PtPd4Se8 (R-3m)

The starting structure is a calculated one from the Alexandria database (agm006064362).

How was it computed?
r2SCAN: meta-GGA DFT (our DFT code), gave the structure
PBEsol: plane-wave DFT (our DFT code), relaxed for itself
MACE-MPA-0: machine-learned potential, relaxed for itself
HSE06: hybrid DFT (our DFT code), relaxed for itself

Computing times, on virtual CPUs of a shared AMD EPYC server
Method | k-points | One run
r2SCAN (our DFT code) | 6×6×6 | 2.2 min on 1 CPU
r2SCAN (VASP) | 6×6×6 | not given
PBEsol (our DFT code) | 6×6×6 | 79 s on 1 CPU
r2SCAN+SOC (our DFT code) | 6×6×6 | 97 s on 4 CPUs
MS0 (VASP) | 6×6×6 | not given
HSE06 (our DFT code) | 6×6×6 | 77 s on 16 CPUs
HSE12s (our DFT code) | 6×6×6 | 86 s on 16 CPUs
MACE-MPA-0 | n/a | under 1 s on 1 CPU
One run is the wall time to compute the 13-atom cell from scratch, at fixed geometry with those k-points, plus any analysis of its bands, orbitals and charges, which differs between methods.

HSE06 tends to make a metal's bands too wide and its moments too large, so a GGA is often nearer to measurement. The density of states is a broadened average over interpolated bands, and can be 20% or more from the value at the Fermi level itself.

Where are the atoms?
data_PtPd4Se8
_symmetry_space_group_name_H-M 'R-3m'
_symmetry_Int_Tables_number 166
_cell_length_a 7.405
_cell_length_b 7.405
_cell_length_c 18.129
_cell_angle_alpha 90
_cell_angle_beta 90
_cell_angle_gamma 120
loop_
_atom_site_label
_atom_site_fract_x
_atom_site_fract_y
_atom_site_fract_z
Se1 0 0 0.2594
Se2 0.1767 0.3533 0.0773
Pd1 0 0 0
Pd2 0 0.5 0
Pt1 0 0 0.5

What does the calculation predict?
Property | r2SCAN | PBEsol | MACE-MPA-0 | HSE06
Formation energy (eV/atom) | −0.276 | −0.243 | −0.237 | −0.292
Bulk modulus (GPa) | n/a | 52 | 52 | n/a
Density of states within 0.4 eV of E_F (states/eV per atom) | 0.37 | 0.40 | n/a | 0.23
Shear modulus (GPa) | n/a | 18 | 12 | n/a

What is known of its stability?
At 0 K, PBEsol finds no imaginary vibration at the zone centre.